Relaxed structures: Na2LiScF6

In Na2LiScF6, every Li atom was replaced by K, Cu or Ag. Each began in the structure of Na2LiScF6, and the atoms and the lattice relaxed within its symmetry.

Na2KScF6 (Fm-3m), unstable to distortion according to a learned potential, relaxed in PBEsol (VASP):
{"group": "Fm-3m", "cell": {"a": 8.868}, "sites": [["F", "24e", 0, 0, 0.2255], ["K", "4b", 0, 0, 0.5], ["Na", "8c", 0.25, 0.25, 0.25], ["Sc", "4a", 0, 0, 0]]}

Na2CuScF6 (Fm-3m), unstable to distortion according to a learned potential, relaxed in PBEsol (VASP):
{"group": "Fm-3m", "cell": {"a": 8.261}, "sites": [["Cu", "4b", 0, 0, 0.5], ["F", "24e", 0, 0, 0.2418], ["Na", "8c", 0.25, 0.25, 0.25], ["Sc", "4a", 0, 0, 0]]}
